Relaxed structures from a DFT study of Au on Si's site in Si3N4 (P63/m)

They can include metastable forms and reference structures, such as a clean host or a free molecule. Learned potentials proposed many of the starting structures, and made any amorphous part.

A periodic cell (AuN96Si71, atomic moments summing to 0.8 μB), relaxed in r2SCAN:
168
Lattice="0 13.1731 0 11.4083 6.5866 0 -3.8028 6.5866 -11.6244" pbc="T T T"
N 7.709 17.949 -11.132
N -2.307 8.69 -10.864
N 1.031 10.979 -10.902
N 3.79 10.961 -10.895
Si 5.381 11.633 -10.899
Si -2.078 11.776 -10.944
Si 2.421 12.012 -10.901
N 5.129 13.337 -10.902
N -2.278 13.482 -10.899
N 1.351 15.136 -10.899
Si -0.217 15.873 -10.897
N 4.949 17.494 -10.888
N -2.787 17.608 -10.893
N 0.005 17.586 -10.898
Si 1.602 18.243 -10.894
Si -1.382 18.631 -10.893
Si 6.211 18.737 -10.94
N 1.405 19.963 -10.889
N 5.189 21.762 -10.892
Si 3.587 22.425 -10.891
Au 7.196 16.105 -10.714
N -1.346 11.24 -9.469
N 3.785 15.343 -9.453
N 2.462 17.793 -9.453
N -1.414 6.394 -9.433
Si -1.581 8.123 -9.413
N 0.018 8.781 -9.417
Si 0.221 10.496 -9.447
N 6.218 11.205 -9.432
N 2.375 12.956 -9.444
Si 5.098 14.207 -9.398
Si -2.401 14.367 -9.432
Si 2.186 14.68 -9.449
N -1.017 15.395 -9.432
Si 4.026 17.045 -9.432
N 6.161 19.58 -9.443
Si 1.385 20.906 -9.435
Si 6.02 21.313 -9.437
N 2.794 21.906 -9.442
N 7.612 21.974 -9.44
Si 7.814 23.695 -9.44
N 6.588 14.941 -9.203
N 7.582 17.498 -8.067
Si -1.378 5.438 -7.986
N -2.385 8.579 -7.951
Si 3.585 9.234 -7.987
N 3.78 10.94 -7.989
N 1.016 10.99 -7.99
Si -2.223 11.634 -8.028
Si 5.366 11.608 -7.965
Si 2.419 12.007 -7.986
N -2.416 13.367 -8.009
N 1.373 15.142 -7.992
Si -0.202 15.864 -7.988
N 0.013 17.577 -7.99
N 4.83 17.551 -7.993
Si 1.609 18.239 -7.992
Si 6.218 18.584 -8.009
N 1.417 19.958 -7.985
N 5.184 21.738 -7.983
N 8.624 24.179 -7.984
N 5.048 13.296 -7.919
Si 7.394 15.738 -7.935
N -1.391 11.195 -6.563
N -1.019 15.343 -6.553
N 6.202 19.534 -6.556
Si 8.989 20.903 -6.55
N -1.403 6.38 -6.53
Si 1.384 7.733 -6.531
Si -1.572 8.104 -6.514
N 2.79 8.739 -6.533
N 0.014 8.78 -6.522
Si 0.203 10.499 -6.541
Si 7.819 10.492 -6.533
N 6.228 11.182 -6.522
N 2.371 12.959 -6.534
Si 5.157 14.294 -6.512
Si 2.207 14.683 -6.54
N 6.584 15.291 -6.479
N 3.797 15.359 -6.534
Si 4.013 17.069 -6.536
N 2.436 17.789 -6.538
Si 6.021 21.266 -6.539
N 7.61 21.947 -6.543
N 0.001 4.385 -5.088
Si 1.593 5.063 -5.085
Si -1.38 5.428 -5.085
N 1.409 6.787 -5.079
N 5.179 8.545 -5.091
Si 3.594 9.252 -5.088
N 1.011 11.001 -5.089
N 3.797 10.969 -5.083
N 8.626 10.994 -5.083
Si 5.39 11.64 -5.07
Si 2.415 12.016 -5.08
N 5.195 13.359 -5.055
N 1.378 15.147 -5.092
N 8.99 15.147 -5.073
Si -0.21 15.84 -5.102
Si 7.397 15.828 -5.059
N 7.601 17.549 -5.103
N 4.82 17.574 -5.091
Si 9.194 18.232 -5.101
Si 6.221 18.592 -5.095
N 9.007 19.954 -5.102
N -1.014 15.33 -3.667
N 2.432 4.623 -3.633
N 6.186 6.373 -3.645
Si 1.382 7.743 -3.631
Si 6.014 8.098 -3.638
N 0.005 8.786 -3.626
N 2.784 8.766 -3.634
N 7.604 8.775 -3.637
Si 0.211 10.503 -3.634
Si 7.817 10.488 -3.635
N 6.234 11.194 -3.621
N 2.39 12.974 -3.632
N 9.989 12.972 -3.638
Si 5.181 14.32 -3.617
Si 2.212 14.7 -3.635
Si 9.822 14.701 -3.628
N 6.588 15.331 -3.615
N 3.806 15.365 -3.633
Si 4.013 17.08 -3.637
N 10.032 17.787 -3.646
Si 8.985 20.905 -3.645
Si -0.217 2.663 -2.204
N -0.01 4.396 -2.192
Si 1.591 5.075 -2.18
Si 6.224 5.428 -2.191
N 1.398 6.805 -2.17
N 5.17 8.555 -2.188
Si 3.597 9.285 -2.192
N 1.02 11.013 -2.181
N 3.815 10.999 -2.172
N 8.63 10.982 -2.185
Si 5.416 11.656 -2.164
Si 2.423 12.037 -2.174
Si 10.014 12.026 -2.191
N 5.218 13.374 -2.165
N 1.389 15.178 -2.189
N 8.986 15.192 -2.193
Si 7.384 15.844 -2.171
N 4.844 17.561 -2.197
N 7.592 17.552 -2.18
Si 9.182 18.218 -2.196
N 8.932 19.925 -2.218
N 10.306 8.634 -0.905
N 2.501 4.67 -0.761
N 9.876 13.032 -0.773
Si 4.044 3.904 -0.742
N 6.17 6.371 -0.733
Si 8.93 7.681 -0.746
Si 1.396 7.792 -0.74
Si 5.983 8.094 -0.728
N 0.001 8.807 -0.726
N 2.787 8.815 -0.741
N 7.573 8.76 -0.717
Si 0.211 10.525 -0.725
Si 7.84 10.454 -0.741
N 6.272 11.21 -0.705
N 2.376 12.993 -0.721
Si 5.182 14.321 -0.718
Si 2.195 14.728 -0.723
Si 9.807 14.753 -0.741
N 6.591 15.33 -0.717
N 3.809 15.367 -0.737
N 10.026 17.793 -0.734

A periodic cell (AuN96Si71, charge +2, atomic moments summing to 0.8 μB), relaxed in r2SCAN:
168
Lattice="0 13.1731 0 11.4083 6.5866 0 -3.8028 6.5866 -11.6244" pbc="T T T"
N 7.682 17.886 -11.162
N -2.299 8.677 -10.865
N 1.028 10.981 -10.903
N 3.794 10.963 -10.9
Si 5.385 11.631 -10.899
Si -2.066 11.771 -10.944
Si 2.423 12.01 -10.905
N 5.14 13.343 -10.902
N -2.311 13.462 -10.91
N 1.351 15.132 -10.903
Si -0.217 15.867 -10.902
N 4.939 17.485 -10.891
N -2.785 17.603 -10.896
N 0.005 17.581 -10.901
Si 1.599 18.244 -10.896
Si -1.381 18.623 -10.896
Si 6.174 18.733 -10.944
N 1.404 19.965 -10.892
N 5.187 21.754 -10.894
Si 3.589 22.426 -10.893
Au 7.209 16.06 -10.716
N -1.359 11.232 -9.472
Si 2.182 14.677 -9.453
N 3.78 15.346 -9.455
N 2.458 17.795 -9.456
N 6.174 19.567 -9.451
N -1.413 6.387 -9.435
Si -1.57 8.108 -9.401
N 0.017 8.781 -9.42
Si 0.22 10.495 -9.45
N 6.22 11.203 -9.434
N 2.386 12.954 -9.449
Si 5.078 14.211 -9.401
Si -2.408 14.363 -9.438
N -1.018 15.383 -9.44
Si 4.016 17.047 -9.43
Si 1.39 20.905 -9.438
Si 6.022 21.31 -9.442
N 2.794 21.91 -9.444
N 7.611 21.97 -9.445
Si 7.815 23.692 -9.443
N 6.577 14.97 -9.192
N 7.587 17.498 -8.091
Si -1.378 5.43 -7.986
Si 3.589 9.233 -7.989
N 3.783 10.94 -7.992
N 1.013 10.993 -7.995
Si -2.219 11.639 -8.022
Si 5.371 11.604 -7.968
Si 2.421 12.004 -7.99
N -2.414 13.367 -8.012
N 1.372 15.136 -7.996
Si -0.203 15.858 -7.993
N 4.831 17.549 -7.996
N 0.013 17.571 -7.989
Si 1.607 18.239 -7.994
Si 6.217 18.58 -8.009
N 1.416 19.959 -7.988
N 5.186 21.729 -7.989
N 8.624 24.173 -7.986
N -2.387 8.567 -7.949
N 5.069 13.304 -7.925
Si 7.406 15.746 -7.914
N -1.39 11.192 -6.564
N -1.019 15.343 -6.556
N 6.207 19.531 -6.56
Si 8.989 20.903 -6.551
N -1.399 6.374 -6.531
Si 1.389 7.733 -6.533
Si -1.568 8.097 -6.509
N 2.793 8.74 -6.537
N 0.015 8.779 -6.525
Si 0.205 10.498 -6.543
Si 7.817 10.49 -6.535
N 6.228 11.182 -6.524
N 2.382 12.955 -6.54
Si 5.16 14.299 -6.506
Si 2.209 14.68 -6.545
N 6.585 15.297 -6.473
N 3.799 15.358 -6.536
Si 4.011 17.069 -6.537
N 2.435 17.787 -6.542
Si 6.023 21.263 -6.542
N 7.611 21.945 -6.544
N 0.004 4.385 -5.075
Si 1.597 5.065 -5.089
Si -1.383 5.424 -5.085
N 1.411 6.787 -5.082
N 5.181 8.54 -5.095
Si 3.598 9.25 -5.091
N 1.011 11 -5.092
N 3.8 10.967 -5.085
N 8.626 10.99 -5.084
Si 5.392 11.64 -5.071
Si 2.418 12.012 -5.084
N 5.197 13.358 -5.056
N 1.38 15.142 -5.097
N 8.991 15.143 -5.073
Si -0.205 15.838 -5.11
Si 7.401 15.828 -5.053
N 7.605 17.548 -5.109
N 4.822 17.576 -5.095
Si 9.197 18.232 -5.102
Si 6.223 18.592 -5.097
N 9.012 19.955 -5.103
N -1.013 15.334 -3.672
Si 8.986 20.907 -3.65
N 2.433 4.621 -3.636
N 6.194 6.371 -3.646
Si 1.385 7.746 -3.637
Si 6.013 8.095 -3.641
N 0.006 8.786 -3.629
N 2.786 8.767 -3.638
N 7.605 8.773 -3.638
Si 0.212 10.504 -3.637
Si 7.815 10.486 -3.638
N 6.234 11.194 -3.622
N 2.393 12.97 -3.636
N 9.991 12.969 -3.639
Si 5.185 14.32 -3.618
Si 2.218 14.693 -3.645
Si 9.823 14.699 -3.628
N 6.589 15.333 -3.612
N 3.809 15.366 -3.635
Si 4.017 17.081 -3.641
N 10.032 17.786 -3.646
Si -0.205 2.66 -2.224
N -0.006 4.401 -2.17
Si 1.604 5.085 -2.189
Si 6.226 5.427 -2.193
N 1.399 6.806 -2.178
N 5.171 8.551 -2.191
Si 3.598 9.279 -2.194
N 1.021 11.009 -2.184
N 3.816 10.994 -2.173
N 8.629 10.982 -2.186
Si 5.413 11.657 -2.168
Si 2.423 12.03 -2.179
Si 10.005 12.029 -2.197
N 5.218 13.375 -2.167
N 1.392 15.174 -2.198
N 8.987 15.187 -2.192
Si 7.388 15.846 -2.171
N 4.843 17.563 -2.199
N 7.6 17.556 -2.184
Si 9.192 18.219 -2.194
N 8.954 19.935 -2.21
N 10.319 8.635 -0.911
N 2.492 4.662 -0.763
N 9.899 13.027 -0.772
Si 4.045 3.906 -0.745
N 6.179 6.37 -0.736
Si 8.916 7.688 -0.743
Si 1.394 7.791 -0.748
Si 5.979 8.091 -0.732
N 0.001 8.805 -0.731
N 2.786 8.806 -0.742
N 7.57 8.764 -0.718
Si 0.214 10.525 -0.728
Si 7.828 10.459 -0.747
N 6.269 11.214 -0.708
N 2.376 12.986 -0.725
Si 5.188 14.321 -0.72
Si 2.205 14.714 -0.741
Si 9.809 14.755 -0.742
N 6.591 15.336 -0.719
N 3.808 15.368 -0.739
N 10.029 17.793 -0.732

A periodic cell (AuN48Si35, charge -1), relaxed in r2SCAN:
84
Lattice="3.8028 -6.5866 5.8122 -7.6055 0 5.8122 -3.8028 -6.5866 -5.8122" pbc="T T T"
N -2.789 -8.753 -2.184
N -2.398 -4.598 -2.18
N -6.304 -6.478 -2.132
Si -4.018 -3.953 -2.117
N -1.15 -11.106 -0.971
Si -3.574 -9.3 -0.732
N -5.168 -8.589 -0.722
N -9.019 -6.786 -0.74
N -1.436 -6.775 -0.738
Si -6.179 -5.467 -0.728
Si -1.579 -5.054 -0.725
N -1.374 -1.967 -0.737
N -4.76 -4.488 -0.643
N -7.609 -8.78 0.704
N -2.76 -8.779 0.719
N 0.085 -8.567 0.7
Si -6.009 -8.125 0.725
Si -8.983 -7.723 0.72
Si -1.385 -7.71 0.72
N -6.193 -6.405 0.737
N -2.383 -4.596 0.741
N -3.797 -2.221 0.734
Si -2.213 -1.53 0.722
Si -3.979 -3.939 0.762
Au -0.223 -10.556 0.935
N -3.878 -10.996 2.142
Si -2.568 -12.105 2.227
Si -3.59 -9.292 2.167
N -5.172 -8.568 2.174
N -9.016 -6.779 2.178
N -1.443 -6.783 2.185
Si -6.185 -5.462 2.186
Si 1.401 -5.433 2.18
Si -1.568 -5.063 2.188
Si -9.122 -5.036 2.191
N -4.783 -4.457 2.191
N -7.524 -4.396 2.234
N 0.019 -4.39 2.185
Si -7.359 -2.682 2.185
Si 0.22 -2.675 2.177
N -1.373 -1.986 2.177
N -1.276 -11.109 2.54
N -6.227 -11.194 3.613
Si -7.839 -10.522 3.612
N -7.606 -8.792 3.622
N -2.775 -8.774 3.607
N -0.013 -8.823 3.645
Si -6.008 -8.129 3.636
Si 1.576 -8.14 3.607
Si -1.374 -7.759 3.619
Si -8.982 -7.743 3.63
N -6.19 -6.402 3.638
N 1.294 -6.446 3.581
N -2.42 -4.618 3.631
Si -4.006 -3.934 3.628
N -6.568 -2.178 3.642
N -3.81 -2.231 3.618
Si -2.217 -1.578 3.643
Si -5.17 -1.161 3.63
Si -5.325 -11.634 5.029
N -3.721 -10.99 5.009
Si 1.331 -5.478 5.041
Si -3.556 -9.276 5.064
N -5.117 -8.537 5.065
N -1.423 -6.814 5.079
Si -6.215 -5.429 5.074
Si -1.611 -5.088 5.083
N -7.593 -4.387 5.093
N -4.827 -4.404 5.058
N -0.038 -4.416 5.088
Si -7.391 -2.668 5.085
N -5.883 -11.033 6.505
N -2.761 -8.793 6.532
Si -5.921 -8.07 6.528
Si -1.37 -7.764 6.529
N 1.344 -6.407 6.54
N -6.132 -6.35 6.524
N -2.469 -4.647 6.513
Si -4.03 -3.91 6.508
N -6.585 -2.162 6.536
N -4.815 -4.408 7.938
N -5.122 -8.539 7.996
N -1.416 -6.806 7.979
Si -1.649 -5.08 7.967

A periodic cell (AuN48Si35, charge -3), relaxed in r2SCAN:
84
Lattice="3.8028 -6.5866 5.8122 -7.6055 0 5.8122 -3.8028 -6.5866 -5.8122" pbc="T T T"
N -2.817 -8.698 -2.194
N -6.244 -6.453 -2.158
N -2.386 -4.59 -2.181
N -1.391 -10.844 -1.028
Si -6.146 -5.442 -0.751
Si -3.542 -9.311 -0.726
N -5.166 -8.588 -0.729
N -8.978 -6.795 -0.745
N -1.441 -6.771 -0.73
Si -1.58 -5.061 -0.723
N -4.723 -4.476 -0.67
N -1.363 -1.956 -0.727
Au -0.126 -11.113 0.695
N -7.592 -8.766 0.7
N -2.799 -8.737 0.725
N 0.039 -8.615 0.748
Si -5.985 -8.114 0.725
Si -1.34 -7.758 0.732
Si -8.965 -7.707 0.728
N -6.163 -6.384 0.731
N -2.369 -4.585 0.747
Si -3.962 -3.928 0.741
N -3.793 -2.208 0.736
Si -2.214 -1.502 0.72
N -3.902 -11 2.139
Si -2.507 -12.027 2.219
Si -3.561 -9.302 2.17
N -5.172 -8.574 2.181
N -8.969 -6.792 2.198
N -1.446 -6.774 2.195
Si -6.161 -5.447 2.193
Si 1.427 -5.417 2.183
Si -9.09 -5.052 2.203
Si -1.561 -5.068 2.195
N -4.763 -4.438 2.177
N 0.027 -4.378 2.2
Si -7.372 -2.681 2.193
Si 0.222 -2.658 2.179
N -1.376 -1.982 2.164
N -7.483 -4.39 2.306
N -1.34 -10.905 2.491
N -6.253 -11.222 3.634
Si -0.215 -10.519 3.623
N -7.59 -8.768 3.616
N -2.808 -8.713 3.626
Si -5.994 -8.123 3.646
Si 1.586 -8.126 3.612
Si -1.375 -7.758 3.616
Si -8.977 -7.74 3.649
N -6.144 -6.391 3.645
N 1.348 -6.423 3.597
N -2.434 -4.621 3.633
Si -4.003 -3.912 3.621
N -6.567 -2.165 3.649
N -3.796 -2.212 3.607
Si -2.199 -1.554 3.638
Si -5.166 -1.157 3.631
Si -7.85 -10.485 3.656
N 0.004 -8.796 3.677
N -3.682 -10.977 4.953
Si 1.293 -5.437 5.041
Si -5.296 -11.637 5.056
Si -3.574 -9.264 5.07
N -5.139 -8.546 5.086
N -1.434 -6.815 5.086
Si -6.198 -5.426 5.09
Si -1.645 -5.096 5.092
N -7.586 -4.385 5.116
N -4.829 -4.366 5.054
N -0.099 -4.414 5.098
Si -7.384 -2.665 5.092
N -5.708 -11.077 6.538
N -2.764 -8.795 6.54
Si -6.024 -8.106 6.542
Si -1.375 -7.765 6.533
N 1.317 -6.386 6.534
N -6.074 -6.332 6.535
N -2.498 -4.666 6.522
Si -4.032 -3.889 6.517
N -6.571 -2.153 6.54
N -5.124 -8.53 8.003
N -1.435 -6.811 7.982
Si -1.663 -5.083 7.98
N -4.81 -4.368 7.95

A periodic cell (AuN48Si35, charge -3), relaxed in r2SCAN:
84
Lattice="3.8028 -6.5866 5.8122 -7.6055 0 5.8122 -3.8028 -6.5866 -5.8122" pbc="T T T"
N -2.799 -8.715 -2.164
N -6.247 -6.402 -2.162
N -2.45 -4.625 -2.165
N -1.2 -10.943 -0.904
N -8.818 -6.881 -0.847
Si -3.586 -9.272 -0.714
N -5.182 -8.547 -0.722
N -1.478 -6.749 -0.705
Si -6.247 -5.418 -0.733
Si -1.61 -5.036 -0.724
N -4.829 -4.417 -0.677
N -1.374 -1.92 -0.741
Au 0.411 -10.358 0.739
N -7.604 -8.751 0.717
N -2.816 -8.727 0.738
Si -6.019 -8.089 0.735
Si -8.984 -7.629 0.731
N -6.205 -6.363 0.734
N -10.005 -5.508 0.719
N -2.419 -4.567 0.747
Si -4.022 -3.904 0.735
N -3.802 -2.188 0.715
Si -2.217 -1.475 0.718
N 0.028 -8.396 0.789
Si -1.439 -7.67 0.76
Si -2.438 -11.989 2.199
N -3.873 -10.99 2.167
Si -3.591 -9.289 2.185
N -5.177 -8.533 2.193
N -1.525 -6.733 2.221
Si -6.272 -5.412 2.178
Si 1.406 -5.358 2.198
Si -9.232 -5.17 2.191
Si -1.59 -5.022 2.2
N -7.66 -4.371 2.173
N -4.841 -4.412 2.181
N -0.002 -4.334 2.186
Si -7.418 -2.662 2.179
Si 0.226 -2.615 2.181
N -1.367 -1.933 2.169
N -8.811 -6.862 2.306
N -1.207 -10.934 2.373
N -3.769 -2.234 3.542
N -6.266 -11.293 3.618
Si -0.255 -10.502 3.625
N -2.804 -8.756 3.639
Si 1.562 -8.069 3.613
Si -1.399 -7.741 3.626
N 1.304 -6.37 3.602
N -6.198 -6.334 3.647
N -2.437 -4.597 3.647
Si -4.014 -3.915 3.614
N -6.569 -2.19 3.622
Si -2.208 -1.511 3.633
Si -5.138 -1.207 3.57
Si -7.828 -10.511 3.675
N -7.552 -8.799 3.701
N -0.012 -8.77 3.67
Si -6 -8.067 3.656
Si -8.934 -7.78 3.711
Si -5.412 -11.777 5.067
N -3.849 -10.967 5.087
Si -3.615 -9.255 5.084
N -5.114 -8.417 5.094
N -1.454 -6.792 5.081
Si -6.216 -5.363 5.088
Si 1.361 -5.396 5.068
Si -1.625 -5.067 5.096
N -0.062 -4.386 5.104
N -7.619 -4.343 5.095
N -4.83 -4.336 5.062
Si -7.393 -2.622 5.087
N -2.776 -8.795 6.537
Si -1.391 -7.755 6.511
N 1.363 -6.359 6.537
N -6.086 -6.239 6.539
N -2.477 -4.635 6.533
Si -4.028 -3.861 6.533
N -6.581 -2.104 6.536
Si -5.987 -7.977 6.551
N -5.117 -8.42 8.009
N -1.425 -6.82 7.951
Si -1.637 -5.097 7.982
N -4.819 -4.332 7.973

A periodic cell (AuN48Si35, charge -2, atomic moments summing to 0.8 μB), relaxed in r2SCAN:
84
Lattice="3.8028 -6.5866 5.8122 -7.6055 0 5.8122 -3.8028 -6.5866 -5.8122" pbc="T T T"
N -2.807 -8.719 -2.181
N -6.264 -6.445 -2.152
N -2.394 -4.591 -2.182
N -1.212 -10.994 -0.976
N -8.99 -6.79 -0.753
Si -3.579 -9.283 -0.725
N -5.179 -8.574 -0.725
N -1.44 -6.769 -0.727
Si -6.15 -5.434 -0.744
Si -1.583 -5.052 -0.726
N -4.728 -4.466 -0.656
N -1.373 -1.945 -0.731
N -7.605 -8.761 0.702
N -2.804 -8.738 0.725
N 0.037 -8.587 0.743
Si -6.005 -8.104 0.727
Si -8.978 -7.704 0.722
Si -1.391 -7.722 0.733
N -6.181 -6.378 0.729
N -2.372 -4.578 0.745
N -3.796 -2.198 0.737
Si -2.213 -1.495 0.724
Si -3.965 -3.919 0.752
Au -0.188 -10.695 0.949
N -3.92 -10.988 2.129
Si -2.555 -12.033 2.227
Si -3.584 -9.29 2.178
N -5.182 -8.561 2.178
N -8.995 -6.781 2.19
N -1.451 -6.765 2.191
Si -6.176 -5.441 2.188
Si 1.41 -5.415 2.183
Si -1.565 -5.052 2.195
Si -9.116 -5.037 2.178
N -4.774 -4.434 2.183
N 0.022 -4.371 2.191
Si -7.375 -2.676 2.188
Si 0.218 -2.654 2.18
N -1.377 -1.971 2.173
N -7.512 -4.385 2.264
N -1.411 -10.89 2.566
N -6.24 -11.203 3.625
Si -7.843 -10.497 3.63
Si -0.215 -10.508 3.649
N -7.603 -8.771 3.623
N -2.823 -8.692 3.626
Si -6.009 -8.117 3.641
Si 1.571 -8.116 3.614
Si -8.983 -7.734 3.643
Si -1.385 -7.738 3.624
N -6.17 -6.386 3.641
N 1.318 -6.418 3.591
N -2.424 -4.603 3.636
Si -4.005 -3.914 3.626
N -6.576 -2.16 3.642
N -3.807 -2.211 3.606
Si -2.216 -1.549 3.638
Si -5.173 -1.154 3.624
N -0.012 -8.788 3.67
Si -5.296 -11.635 5.032
N -3.693 -10.97 4.968
Si 1.333 -5.43 5.042
Si -3.575 -9.256 5.07
N -5.15 -8.547 5.083
N -1.424 -6.794 5.088
Si -6.214 -5.42 5.083
Si -1.621 -5.073 5.09
N -7.594 -4.376 5.104
N -4.837 -4.376 5.054
N -0.059 -4.398 5.094
Si -7.395 -2.656 5.087
N -5.832 -11.112 6.496
N -2.77 -8.78 6.537
Si -5.986 -8.081 6.539
Si -1.377 -7.752 6.529
N 1.366 -6.368 6.545
N -6.118 -6.339 6.53
N -2.494 -4.643 6.512
Si -4.039 -3.887 6.509
N -6.587 -2.14 6.536
N -4.814 -4.379 7.942
N -5.139 -8.536 8
N -1.433 -6.799 7.977
Si -1.675 -5.074 7.97

A periodic cell (AuN48Si35, charge +2, net moment 1 μB), relaxed in HSE06:
84
Lattice="3.8028 -6.5866 5.8122 -7.6055 0 5.8122 -3.8028 -6.5866 -5.8122" pbc="T T T"
N -2.758 -8.781 -2.171
N -6.325 -6.46 -2.092
N -2.392 -4.532 -2.145
Si -4.029 -4.025 -2.111
N -1.048 -11.101 -0.816
N -1.544 -6.704 -0.764
Si -3.56 -9.321 -0.739
N -5.118 -8.561 -0.681
N -9.047 -6.771 -0.711
Si -6.254 -5.467 -0.685
Si -1.589 -4.976 -0.704
N -4.834 -4.457 -0.662
N -1.393 -1.986 -0.745
N 0.087 -8.459 0.293
N -2.586 -8.917 0.748
Si -5.992 -8.103 0.749
Si -8.99 -7.721 0.735
Si -1.416 -7.588 0.666
N -3.806 -2.221 0.689
Si -2.213 -1.562 0.73
N -7.592 -8.765 0.786
N -6.211 -6.39 0.77
N -2.416 -4.578 0.759
Si -4.024 -3.929 0.765
Au -0.438 -10.229 0.918
Si -2.506 -12.154 2.245
Si -5.403 -11.671 2.174
N -3.806 -11.013 2.182
Si -3.564 -9.322 2.21
N -5.117 -8.541 2.183
N -9.039 -6.763 2.185
N -1.417 -6.776 2.164
Si -6.23 -5.425 2.2
Si 1.397 -5.395 2.211
Si -9.204 -5.035 2.231
Si -1.581 -5.028 2.199
N -7.612 -4.38 2.2
N -4.828 -4.416 2.209
N 0.012 -4.378 2.205
Si -7.374 -2.667 2.182
Si 0.216 -2.662 2.182
N -1.376 -1.977 2.2
N -1.008 -11.394 2.406
N -0.021 -8.86 3.444
N -6.211 -11.169 3.627
Si -7.784 -10.494 3.629
N -2.73 -8.829 3.625
Si -5.939 -8.053 3.638
Si 1.597 -8.14 3.596
Si -1.384 -7.759 3.601
Si -9.026 -7.69 3.63
N 1.378 -6.409 3.631
N -2.427 -4.621 3.647
Si -4.014 -3.917 3.648
N -6.585 -2.16 3.634
Si -5.171 -1.149 3.646
N -7.584 -8.737 3.718
N -6.205 -6.355 3.659
N -3.8 -2.214 3.66
Si -2.205 -1.564 3.674
N -5.06 -8.484 5.049
Si -5.41 -11.633 5.083
N -3.814 -10.983 5.107
Si -3.534 -9.283 5.09
N -1.393 -6.825 5.061
Si 1.32 -5.512 5.115
Si -6.211 -5.377 5.094
Si -1.61 -5.095 5.09
N -7.594 -4.362 5.107
N -4.813 -4.38 5.1
N -0.01 -4.426 5.108
Si -7.388 -2.645 5.087
N -2.757 -8.781 6.545
Si -5.842 -7.98 6.475
Si -1.367 -7.754 6.537
N -2.436 -4.633 6.54
Si -4.006 -3.898 6.546
N -6.589 -2.155 6.546
N -6.164 -11.034 6.574
N 1.353 -6.438 6.557
N -6.126 -6.302 6.555
N -5.158 -8.521 7.953
N -1.398 -6.803 7.99
N -4.811 -4.373 8.012

A periodic cell (AuN48Si35, charge +1, net moment 2 μB), relaxed in HSE06:
84
Lattice="3.8028 -6.5866 5.8122 -7.6055 0 5.8122 -3.8028 -6.5866 -5.8122" pbc="T T T"
N -2.772 -8.767 -2.181
N -2.383 -4.55 -2.154
N -6.331 -6.46 -2.107
Si -4.016 -4.012 -2.113
N -1.1 -11.103 -0.917
N -1.494 -6.728 -0.763
Si -3.564 -9.316 -0.744
N -5.129 -8.563 -0.7
N -9.05 -6.771 -0.722
Si -6.254 -5.465 -0.698
Si -1.575 -4.998 -0.712
N -4.827 -4.467 -0.67
N -1.39 -1.979 -0.748
N 0.085 -8.49 0.423
N -2.634 -8.887 0.739
N -7.597 -8.767 0.74
Si -6 -8.109 0.733
Si -8.988 -7.721 0.724
Si -1.428 -7.611 0.681
N -2.411 -4.589 0.747
N -3.808 -2.221 0.699
Si -2.217 -1.551 0.72
N -6.213 -6.394 0.758
Si -4.017 -3.931 0.752
Au -0.402 -10.286 0.923
Si -2.514 -12.15 2.227
Si -5.409 -11.662 2.169
N -3.809 -11.007 2.173
Si -3.575 -9.31 2.195
N -5.133 -8.547 2.173
N -9.03 -6.771 2.179
N -1.43 -6.78 2.17
Si -6.222 -5.433 2.192
Si 1.399 -5.401 2.191
Si -9.182 -5.043 2.215
Si -1.578 -5.035 2.193
N -7.592 -4.384 2.2
N -4.817 -4.428 2.193
N 0.012 -4.378 2.191
Si -7.374 -2.673 2.18
Si 0.214 -2.661 2.175
N -1.379 -1.974 2.188
N -1.008 -11.398 2.417
N -0.024 -8.852 3.513
N -6.218 -11.168 3.618
Si -7.807 -10.491 3.6
N -2.746 -8.814 3.62
Si -5.977 -8.083 3.626
Si 1.579 -8.142 3.599
Si -1.378 -7.762 3.612
Si -9.003 -7.716 3.619
N -6.199 -6.37 3.646
N 1.338 -6.423 3.599
N -2.426 -4.615 3.637
Si -4.012 -3.915 3.629
N -6.582 -2.16 3.63
N -3.805 -2.212 3.637
Si -5.173 -1.145 3.638
N -7.593 -8.753 3.67
Si -2.21 -1.563 3.66
Si -5.416 -11.63 5.077
N -3.811 -10.984 5.094
Si -3.551 -9.282 5.082
N -5.096 -8.507 5.05
N -1.41 -6.818 5.065
Si 1.32 -5.498 5.073
Si -6.205 -5.387 5.077
Si -1.612 -5.089 5.085
N -7.586 -4.365 5.1
N -4.811 -4.384 5.074
N -0.024 -4.422 5.097
Si -7.39 -2.647 5.082
N -2.767 -8.777 6.538
Si -5.849 -7.986 6.491
Si -1.371 -7.752 6.533
N 1.347 -6.427 6.535
N -6.118 -6.305 6.534
N -2.439 -4.628 6.532
Si -4.01 -3.898 6.523
N -6.589 -2.154 6.539
N -6.146 -11.076 6.572
N -5.157 -8.532 7.963
N -1.406 -6.798 7.984
N -4.812 -4.381 7.969
